Relaxed structures: Hf3Ge3N8

In Hf3Ge3N8, every Hf atom was replaced by Zr or Sn. Each began in the structure of Hf3Ge3N8, and the atoms and the lattice relaxed within its symmetry.

Hf3Ge3N8 (R3), relaxed in r2SCAN+rVV10 (VASP):
{"group": "R3", "cell": {"a": 9.977, "c": 6.419}, "sites": [["Ge", "9b", 0.1644, 0.4572, 0.5743], ["Hf", "9b", 0.1731, 0.7252, 0.0897], ["N", "3a", 0, 0, 0.4659], ["N", "3a", 0, 0, 0.9471], ["N", "9b", 0.1419, 0.35, 0.8274], ["N", "9b", 0.1526, 0.8068, 0.371]]}

Zr3Ge3N8 (R3), relaxed in r2SCAN+rVV10 (VASP):
{"group": "R3", "cell": {"a": 9.455, "c": 6.855}, "sites": [["Ge", "9b", 0.1777, 0.4461, 0.5582], ["N", "3a", 0, 0, 0.5187], ["N", "3a", 0, 0, 0.9402], ["N", "9b", 0.0164, 0.5505, 0.0446], ["N", "9b", 0.1127, 0.3578, 0.8079], ["Zr", "9b", 0.2153, 0.4307, 0.103]]}

Sn3Ge3N8 (R3), relaxed in r2SCAN+rVV10 (VASP):
{"group": "R3", "cell": {"a": 10.059, "c": 6.247}, "sites": [["Ge", "9b", 0.1664, 0.4588, 0.5776], ["N", "3a", 0, 0, 0.472], ["N", "3a", 0, 0, 0.9565], ["N", "9b", 0.1418, 0.3428, 0.8284], ["N", "9b", 0.1574, 0.8113, 0.3659], ["Sn", "9b", 0.1716, 0.7201, 0.0854]]}
